Computed properties of Ca2Co2O5 (P4/mmm)

This crystal was modelled from Sr2Ti2O5 (P4/mmm) by replacing Sr by Ca, then replacing Ti by Co.

How was it computed?
We optimised the atoms and lattice with plane-wave r2SCAN in our DFT code, keeping the symmetry. For comparison we relaxed it with the hybrid HSE06 (our DFT code) and PBEsol (our DFT code).

Computing times, on virtual CPUs of a shared AMD EPYC server
Method | k-points | One run
r2SCAN (our DFT code) | 9×9×5 | 63 s on 1 CPU
r2SCAN (VASP) | 9×9×5 | not given
PBEsol (our DFT code) | 9×9×5 | 43 s on 1 CPU
OFR2 (VASP) | 9×9×5 | not given
r2SCAN (our DFT code, second run) | 9×9×5 | 37 s on 1 CPU
HSE06 (our DFT code) | 9×9×5 | 73 s on 8 CPUs
PBEsol+DMFT (w2dynamics) | 12×12×6 | not given
One run is the wall time to compute the 9-atom cell from scratch, at fixed geometry with those k-points, plus any analysis of its bands, orbitals and charges, which differs between methods. DMFT's k-points and times are for primitive cells, which can have fewer atoms, and one run covers its bands and all the iterations of its loop.

A machine-learned potential finds that this structure, once disturbed, distorts and gains at least 24 meV per atom. Under r2SCAN, the cell relaxed in another spin state than its last run found. The relaxed state has a net moment of 4.2 μB per cell, against 5.6, and lies 0.016 eV per cell lower. The last r2SCAN run on this cell left a force of 0.27 eV/Å and a stress of 1.9 GPa, so it isn't at rest in the electronic state that this run found. r2SCAN tends to overstate a metal's moments. HSE06 tends to make a metal's bands too wide and its moments too large, so a GGA is often nearer to measurement. The density of states is a broadened average over interpolated bands, and can be 20% or more from the value at the Fermi level itself. Bulk Ca2Co2O5 was computed with parallel spins. At its relaxed geometry under PBEsol, the lower of two antiparallel starts ends about 45 meV per magnetic atom lower, so the moment, gap and stability given are not the ground state's. That test may not hold for r2SCAN, which finds much larger moments.

What does the calculation predict?
Property | r2SCAN | HSE06 | PBEsol
Formation energy (eV/atom) | −2.003 | n/a | n/a
Spin moment per atom (μB) | 0.62 | 0.44 | 0.33
Volume per atom (Å³) | 11.24 | n/a | n/a
Density of states at E_F (states/eV per atom) | 0.72 | 0.08 | 0.84

It has no band gap in r2SCAN, and the states at the Fermi level are mainly Co d and O p. It has none in HSE06 either. With 12×12×6 k-points in place of 9×9×5, r2SCAN converged to another spin state. Dynamical mean-field theory (PBEsol+DMFT in w2dynamics; U = 8.1 eV and J = 0.88 eV on Co d; a static U of 8 eV on O p) describes the paramagnet at 600 K. Such results depend on U and J, and some true Mott insulators stay metals. The paramagnet is a metal whose quasiparticles are damped, so its mass enhancement is rough. It has a mass enhancement of 5.0 and unscreened d moments of up to 2.0 μB.

What is known of its stability?
At 0 K, the machine-learned potential MACE-MPA-0 finds it unstable against strain.

Where are the atoms?
The crystal is tetragonal (P4/mmm). Its primitive cell in extended XYZ format, in Å:
9
Lattice="3.7108 0 0 0 3.7108 0 0 0 7.3452" pbc="T T T"
O 1.855 1.855 0
O 0 1.855 2.128
O 0 1.855 5.218
O 1.855 0 2.128
O 1.855 0 5.218
Co 1.855 1.855 1.905
Co 1.855 1.855 5.441
Ca 0 0 0
Ca 0 0 3.673